Crystal record: La2CdMoO6 (R-3)

The starting structure is that of MgLa2MoO6 (R-3), with Mg replaced by Cd.

Structure relaxed by PBEsol in the program Quantum ESPRESSO. Relaxed separately: the machine-learned potential MACE-MPA-0.

Computing times, on virtual CPUs of a shared server
Method | k-points | One run
PBEsol (Quantum ESPRESSO) | 7×7×7 | 2.9 min on 16 CPUs
MACE-MPA-0 | n/a | under 1 s on 1 CPU
One run is the wall time to compute the 10-atom cell from scratch, at fixed geometry with those k-points, plus any analysis of its bands, orbitals and charges, which differs between methods.

The density of states is a broadened average over interpolated bands, and can be 20% or more from the value at the Fermi level itself. PBEsol often misses the gap of magnetic compounds like this one. The spins were started parallel, and another order may lie lower.

The crystal is trigonal (R-3). Its primitive cell in POSCAR format:
La2CdMoO6
1.0
0 -3.4167 4.5075
2.959 1.7084 4.5075
-2.959 1.7084 4.5075
O Mo Cd La
6 1 1 2
Direct
0.2156 0.6604 0.8715
0.8715 0.2156 0.6604
0.6604 0.8715 0.2156
0.7844 0.3396 0.1285
0.3396 0.1285 0.7844
0.1285 0.7844 0.3396
0 0 0
0.5 0.5 0.5
0.2385 0.2385 0.2385
0.7615 0.7615 0.7615

At 0 K, MACE-MPA-0 finds almost no stiffness against one strain.

Formation energy (eV/atom): PBEsol gives −2.501
Spin moment per atom (μB): PBEsol gives 0.20
Volume per atom (Å³): PBEsol gives 13.67, MACE-MPA-0 gives 14.34
Density of states at E_F (states/eV per atom): PBEsol gives 0.39

It has no band gap in PBEsol, and the states at the Fermi level are mainly Mo d.